Relaxed structures: Pr2O2S

Biaxial strain was applied to Pr2O2S in the (11-20) plane. Positive strain is tensile. Indices refer to the conventional cell of the ordered crystal (P-3m1). The atoms and the rest of the lattice relaxed, so that the only stress is the imposed one.

Pr2O2S (P-3m1), +0.5% biaxial strain in the (11-20) plane, spin-polarized, relaxed in PBEsol (VASP):
{"group": "C2/m", "cell": {"a": 6.76, "b": 3.871, "c": 6.713, "beta": 90.0}, "sites": [["O", "4i", 0.1668, 0.5, 0.3699], ["Pr", "4i", 0.166, 0.5, 0.721], ["S", "2a", 0, 0, 0]]}

Pr2O2S (P-3m1), +1% biaxial strain in the (11-20) plane, spin-polarized, relaxed in PBEsol (VASP):
{"group": "C2/m", "cell": {"a": 6.794, "b": 3.854, "c": 6.747, "beta": 90.0}, "sites": [["O", "4i", 0.1641, 0.5, 0.3708], ["Pr", "4i", 0.1687, 0.5, 0.7201], ["S", "2a", 0, 0, 0]]}

Pr2O2S (P-3m1), +1.5% biaxial strain in the (11-20) plane, spin-polarized, relaxed in PBEsol (VASP):
{"group": "C2/m", "cell": {"a": 6.828, "b": 3.84, "c": 6.78, "beta": 90.0}, "sites": [["O", "4i", 0.1636, 0.5, 0.3712], ["Pr", "4i", 0.1686, 0.5, 0.7196], ["S", "2a", 0, 0, 0]]}

Pr2O2S (P-3m1), +1.5% biaxial strain in the (11-20) plane, other dimensions held, spin-polarized, relaxed in PBEsol (VASP):
{"group": "C2/m", "cell": {"a": 6.828, "b": 3.884, "c": 6.78, "beta": 90.0}, "sites": [["O", "4i", 0.1645, 0.5, 0.3713], ["Pr", "4i", 0.1687, 0.5, 0.7191], ["S", "2a", 0, 0, 0]]}
